Computed properties of AgNiAl2 (Pmm2)

This crystal was modelled from AgCuAl2 (Pmm2; itself made from AgAl by substitution) by replacing Cu by Ni.

Method
PBE: plane-wave DFT (VASP), gave the structure

Computing times, on virtual CPUs of a shared server
Method | k-points | One run
PBE (VASP) | 14×9×8 | 66 s on 1 CPU
One run is the wall time to compute the 4-atom cell from scratch, at fixed geometry with those k-points, plus any analysis of its bands, orbitals and charges, which differs between methods.

The density of states is a broadened average over interpolated bands, and can be 20% or more from the value at the Fermi level itself. The properties listed below are for a state with no moment on Ni. The Fermi velocity is from interpolated bands, which at times puts it 10 to 20% too low.

Structure
The crystal is orthorhombic (Pmm2). Its primitive cell in extended XYZ format, in Å:
4
Lattice="0 2.8752 0 0 0 4.046 5.0613 0 0" pbc="T T T"
Al 4.936 0 2.023
Al 2.618 1.438 2.023
Ni 3.381 0 0
Ag 0.874 1.438 0

Properties
Formation energy (eV/atom): PBE gives −0.214
Volume per atom (Å³): PBE gives 14.72
Density of states at E_F (states/eV per atom): PBE gives 0.38
Mean Fermi velocity (10⁵ m/s): PBE gives 6.8

It has no band gap in PBE, and the states at the Fermi level are mainly Ni d. The machine-learned potential SevenNet-0 has no result, as it relaxes the crystal to another structure.